Relaxed structures: In2O3

Shear strain was applied to In2O3 between [1-100] and [11-20]. The strain is the decrease of the right angle between them, in hundredths of a radian. Only the atoms relaxed in the strained cells.

In2O3 (R-3c), relaxed in HSE06 (VASP):
{"group": "R-3c", "cell": {"a": 5.5, "c": 14.586}, "sites": [["In", "12c", 0, 0, 0.1432], ["O", "18e", 0, 0.2971, 0.75]]}

In2O3 (R-3c), relaxed in BLYP (SIESTA):
{"group": "R-3c", "cell": {"a": 5.685, "c": 15.024}, "sites": [["In", "12c", 0, 0, 0.1418], ["O", "18e", 0, 0.2952, 0.75]]}

In2O3 (R-3c), +2.25% shear strain between [1-100] and [11-20], relaxed in HSE06 (VASP):
{"group": "P-1", "cell": {"a": 5.446, "b": 5.5, "c": 5.791, "alpha": 62.05, "beta": 62.15, "gamma": 60.97}, "sites": [["In", "2i", 0.1421, 0.1453, 0.5703], ["In", "2i", 0.3557, 0.3558, 0.9297], ["O", "2i", 0.0483, 0.7497, 0.7505], ["O", "2i", 0.2493, 0.547, 0.2509], ["O", "2i", 0.454, 0.0459, 0.7504]]}

In2O3 (R-3c), +2.25% shear strain between [1-100] and [11-20], relaxed in PBEsol (VASP):
{"group": "P-1", "cell": {"a": 5.464, "b": 5.518, "c": 5.786, "alpha": 61.92, "beta": 62.02, "gamma": 60.97}, "sites": [["In", "2i", 0.1415, 0.1446, 0.5722], ["In", "2i", 0.3564, 0.3564, 0.9278], ["O", "2i", 0.0472, 0.7496, 0.7504], ["O", "2i", 0.2492, 0.5458, 0.2509], ["O", "2i", 0.4556, 0.0445, 0.7504]]}

In2O3 (R-3c), +2.25% shear strain between [1-100] and [11-20], relaxed in r2SCAN (VASP):
{"group": "P-1", "cell": {"a": 5.465, "b": 5.519, "c": 5.797, "alpha": 61.98, "beta": 62.08, "gamma": 60.97}, "sites": [["In", "2i", 0.1418, 0.1449, 0.5713], ["In", "2i", 0.356, 0.3561, 0.9287], ["O", "2i", 0.048, 0.7497, 0.7505], ["O", "2i", 0.2493, 0.5466, 0.2509], ["O", "2i", 0.4547, 0.0453, 0.7505]]}

In2O3 (R-3c), +2.25% shear strain between [1-100] and [11-20], relaxed in BLYP (SIESTA):
{"group": "P-1", "cell": {"a": 5.63, "b": 5.686, "c": 5.971, "alpha": 61.97, "beta": 62.07, "gamma": 60.97}, "sites": [["In", "2i", 0.1408, 0.1439, 0.5744], ["In", "2i", 0.3571, 0.3571, 0.9256], ["O", "2i", 0.046, 0.7497, 0.7504], ["O", "2i", 0.2494, 0.5451, 0.2508], ["O", "2i", 0.4555, 0.0445, 0.7504]]}

In2O3 (R-3c), +4.5% shear strain between [1-100] and [11-20], relaxed in HSE06 (VASP):
{"group": "P-1", "cell": {"a": 5.393, "b": 5.501, "c": 5.774, "alpha": 62.35, "beta": 62.57, "gamma": 61.95}, "sites": [["In", "2i", 0.1411, 0.1473, 0.5703], ["In", "2i", 0.3546, 0.3547, 0.9297], ["O", "2i", 0.0495, 0.7495, 0.7509], ["O", "2i", 0.2487, 0.5469, 0.2518], ["O", "2i", 0.4551, 0.0448, 0.7509]]}

In2O3 (R-3c), +4.5% shear strain between [1-100] and [11-20], relaxed in PBEsol (VASP):
{"group": "P-1", "cell": {"a": 5.411, "b": 5.519, "c": 5.769, "alpha": 62.23, "beta": 62.44, "gamma": 61.95}, "sites": [["In", "2i", 0.1405, 0.1466, 0.5722], ["In", "2i", 0.3552, 0.3553, 0.9279], ["O", "2i", 0.0487, 0.7493, 0.7509], ["O", "2i", 0.2483, 0.5459, 0.2517], ["O", "2i", 0.4569, 0.0433, 0.7508]]}

In2O3 (R-3c), +4.5% shear strain between [1-100] and [11-20], relaxed in r2SCAN (VASP):
{"group": "P-1", "cell": {"a": 5.411, "b": 5.52, "c": 5.78, "alpha": 62.29, "beta": 62.5, "gamma": 61.95}, "sites": [["In", "2i", 0.1408, 0.147, 0.5712], ["In", "2i", 0.3549, 0.355, 0.9288], ["O", "2i", 0.0494, 0.7494, 0.751], ["O", "2i", 0.2485, 0.5465, 0.2519], ["O", "2i", 0.4559, 0.0441, 0.7509]]}

In2O3 (R-3c), +4.5% shear strain between [1-100] and [11-20], relaxed in BLYP (SIESTA):
{"group": "P-1", "cell": {"a": 5.575, "b": 5.687, "c": 5.954, "alpha": 62.28, "beta": 62.49, "gamma": 61.95}, "sites": [["In", "2i", 0.1398, 0.1459, 0.5744], ["In", "2i", 0.3561, 0.356, 0.9257], ["O", "2i", 0.0467, 0.7496, 0.7508], ["O", "2i", 0.2489, 0.5451, 0.2515], ["O", "2i", 0.456, 0.0439, 0.7508]]}

In2O3 (R-3c), +6.75% shear strain between [1-100] and [11-20], relaxed in HSE06 (VASP):
{"group": "P-1", "cell": {"a": 5.34, "b": 5.503, "c": 5.757, "alpha": 62.66, "beta": 62.99, "gamma": 62.93}, "sites": [["In", "2i", 0.14, 0.1493, 0.5702], ["In", "2i", 0.3534, 0.3535, 0.9299], ["O", "2i", 0.0508, 0.7494, 0.7514], ["O", "2i", 0.248, 0.5469, 0.2527], ["O", "2i", 0.4562, 0.0439, 0.7513]]}

In2O3 (R-3c), +6.75% shear strain between [1-100] and [11-20], relaxed in PBEsol (VASP):
{"group": "P-1", "cell": {"a": 5.358, "b": 5.521, "c": 5.752, "alpha": 62.53, "beta": 62.87, "gamma": 62.93}, "sites": [["In", "2i", 0.1395, 0.1486, 0.5721], ["In", "2i", 0.3541, 0.3541, 0.928], ["O", "2i", 0.0502, 0.7491, 0.7513], ["O", "2i", 0.2475, 0.546, 0.2526], ["O", "2i", 0.4582, 0.0423, 0.7511]]}

In2O3 (R-3c), +6.75% shear strain between [1-100] and [11-20], relaxed in r2SCAN (VASP):
{"group": "P-1", "cell": {"a": 5.358, "b": 5.522, "c": 5.764, "alpha": 62.59, "beta": 62.92, "gamma": 62.93}, "sites": [["In", "2i", 0.1398, 0.1489, 0.5711], ["In", "2i", 0.3538, 0.3538, 0.9289], ["O", "2i", 0.0509, 0.7493, 0.7514], ["O", "2i", 0.2478, 0.5466, 0.2528], ["O", "2i", 0.4572, 0.043, 0.7513]]}

In2O3 (R-3c), +6.75% shear strain between [1-100] and [11-20], relaxed in BLYP (SIESTA):
{"group": "P-1", "cell": {"a": 5.52, "b": 5.689, "c": 5.937, "alpha": 62.58, "beta": 62.92, "gamma": 62.93}, "sites": [["In", "2i", 0.1387, 0.1479, 0.5742], ["In", "2i", 0.355, 0.3549, 0.9259], ["O", "2i", 0.0476, 0.7496, 0.7511], ["O", "2i", 0.2483, 0.5451, 0.2523], ["O", "2i", 0.4566, 0.0435, 0.7512]]}
